Computed properties of NaMgGe (P4/nmm)

This crystal was derived from NaAlGe (P4/nmm) by replacing Al by Mg.

Method
The geometry is from PBEsol (420 eV cutoff) under symmetry constraints. Values from the machine-learned potential PET-OMat-S follow a separate relaxation.

Computing times, on virtual CPUs of a shared Intel Xeon (Granite Rapids) server
Method | k-points | One run
PBEsol | 9×9×5 | 43 s on 1 CPU
r2SCAN | 9×9×5 | 34 s on 1 CPU
PET-OMat-S | n/a | under 1 s on 1 CPU
One run is the wall time to compute the 6-atom cell from scratch, at fixed geometry with those k-points, plus any analysis of its bands, orbitals and charges, which differs between methods.

The plasma energy is the unscreened one, from the bands' slopes on the Fermi surface, which was sampled on a fine grid of its own, and not on the k-mesh. It is not the plasmon's energy, which is shifted by transitions between bands. Among metals that have been measured, Drude fits to optical data mostly come within 10% of such values for simple and noble metals. They are up to about 40% lower for transition metals and their compounds, and lower still for strongly correlated ones. The mean over directions is a root mean square, and can be far from the value in any one direction: here the values in the basal plane and along c differ by a factor of up to 2.5. The product ρλ of resistivity and mean free path follows from the Fermi surface alone, which was sampled on a fine grid of its own, and not on the k-mesh. It assumes one mean free path λ for all electrons, and gives neither ρ nor λ by itself. The smaller it is, the less resistivity a thin film's or wire's surfaces add. As a guide to real films it is rough: among metals that have been measured, fits to resistivity against thickness match it for some, and are larger for most, at times tenfold. The mean over directions is a harmonic one, and can be far from the value in any one direction: here the values in the basal plane and along c differ by a factor of up to 4.2.

Structure
The crystal is tetragonal (P4/nmm). Its primitive cell in extended XYZ format, in Å:
6
Lattice="4.249 0 0 0 4.249 0 0 0 7.7565" pbc="T T T"
Na 2.124 0 4.905
Na 0 2.124 2.852
Mg 0 0 0
Mg 2.124 2.124 0
Ge 2.124 0 1.806
Ge 0 2.124 5.95

Properties
Property | Method and value
Formation energy (eV/atom) | PBEsol gives −0.120, PET-OMat-S gives −0.136
Volume per atom (Å³) | PBEsol gives 23.34, PET-OMat-S gives 24.05
Drude plasma energy (mean over directions), in eV | PBEsol gives 3.98
Resistivity times mean free path, ρλ (mean over directions), in 10⁻¹⁶ Ω m² | PBEsol gives 18.8

It has no band gap in PBEsol, and the states at the Fermi level are mainly Ge p.

Stability
At 0 K, PBEsol finds it unstable against strain.